Cubic CuPt3Al8 from first principles

This crystal was derived from AuAl2 (Fm-3m) by replacing 75% of the Au by Pt in an ordered pattern, then replacing Au by Cu.

Our DFT code relaxed the cell in r2SCAN, with our DFT code's soft PAW datasets, plane waves to 500 eV, Gaussian smearing of 0.1 eV. A copy was also relaxed with the hybrid HSE06 (our DFT code), PBEsol (our DFT code) and the machine-learned potential MACE-MPA-0.

Computing times, on virtual CPUs of a shared AMD EPYC server
Method | k-points | One run
r2SCAN (our DFT code) | 5×5×5 | 17 s on 1 CPU
r2SCAN (VASP) | 5×5×5 | not given
PBEsol (our DFT code) | 5×5×5 | 12 s on 1 CPU
r2SCAN+rVV10 (our DFT code) | 5×5×5 | 15 s on 1 CPU
OFR2 (VASP) | 5×5×5 | not given
HSE06 (our DFT code) | 5×5×5 | 46 s on 4 CPUs
MACE-MPA-0 | n/a | under 1 s on 1 CPU
One run is the wall time to compute the 12-atom cell from scratch, at fixed geometry with those k-points, plus any analysis of its bands, orbitals and charges, which differs between methods.

HSE06 tends to make a metal's bands too wide and its moments too large, so a GGA is often nearer to measurement. The density of states is a broadened average over interpolated bands, and can be 20% or more from the value at the Fermi level itself.

The crystal is cubic (Pm-3m). Its primitive cell in POSCAR format:
CuPt3Al8
1.0
0 -5.8678 0
0 0 5.8678
-5.8678 0 0
Al Pt Cu
8 3 1
Direct
0.7477 0.2523 0.7523
0.7477 0.7477 0.2477
0.2523 0.2523 0.2477
0.2523 0.7477 0.7523
0.2523 0.7477 0.2477
0.2523 0.2523 0.7523
0.7477 0.7477 0.7523
0.7477 0.2523 0.2477
0 0 0
0 0.5 0.5
0.5 0 0.5
0.5 0.5 0

Property | Method and value
Formation energy (eV/atom) | r2SCAN gives −0.777, HSE06 gives −0.795, PBEsol gives −0.698, MACE-MPA-0 gives −0.724
Volume per atom (Å³) | r2SCAN gives 16.84, HSE06 gives 16.91, PBEsol gives 16.77, MACE-MPA-0 gives 17.06
Bulk modulus (GPa) | HSE06 gives 125, PBEsol gives 127, MACE-MPA-0 gives 114
Density of states within 0.4 eV of E_F (states/eV per atom) | r2SCAN gives 0.36, HSE06 gives 0.33, PBEsol gives 0.38
Highest phonon at Γ (cm⁻¹) | r2SCAN gives 329, HSE06 gives 329, PBEsol gives 331, MACE-MPA-0 gives 303

It has no band gap in r2SCAN. It has none in HSE06 either.

At 0 K, r2SCAN finds no imaginary vibration at the zone centre.